Computed properties of BaSrO4 (Pmmn)

BaSrO4 was modelled from BaO2 (I4/mmm) by making a 2 + 2 superlattice of Ba and Sr (100) planes.

We optimised the atoms and lattice with plane-wave r2SCAN in our DFT code, keeping the symmetry. We then ran the hybrid HSE06@PBE (GPAW) on the result. For comparison we relaxed it with PBE (our DFT code) and the machine-learned potential SevenNet-0.

Computing times, on virtual CPUs of a shared Intel Xeon (Granite Rapids) server
Method | k-points | One run
r2SCAN (our DFT code) | 7×4×4 | 62 s on 1 CPU
r2SCAN (VASP) | 7×4×4 | not given
PBE (our DFT code) | 7×4×4 | 27 s on 1 CPU
rSCAN (Quantum ESPRESSO) | 7×4×4 | not given
HSE06@PBE (GPAW) | 4×2×2 | not given
SevenNet-0 | n/a | under 1 s on 1 CPU
One run is the wall time to compute the 12-atom cell from scratch, at fixed geometry with those k-points, plus any analysis of its bands, orbitals and charges, which differs between methods.

A machine-learned potential finds that this structure, once disturbed, distorts and gains at least 12 meV per atom.

Orthorhombic, Pmmn (No. 59, origin choice 1), with a = 3.656 Å, b = 6.787 Å, c = 7.373 Å
O 4e (0, 0.390, 0.609), 4e (0, 0.391, 0.140)
Sr 2a (0, 0, 0.622)
Ba 2a (0, 0, 0.129)

Property | r2SCAN | HSE06@PBE | PBE | SevenNet-0
Band gap (eV) | 2.92 | 4.16 | 2.53 | n/a
Formation energy (eV/atom) | −2.081 | n/a | −1.872 | −1.908
Volume per atom (Å³) | 15.25 | n/a | 15.68 | 15.92
Bulk modulus (GPa) | n/a | n/a | n/a | 68
Harmonic-mean electron mass (m_e) | 0.591 | n/a | 0.610 | n/a

In r2SCAN the gap is direct in this ordered cell; the valence edge is mainly O p; the conduction edge is mainly Ba d and Sr d.

At 0 K, PBE finds it unstable, with imaginary vibration at the zone centre (down to 79i cm⁻¹).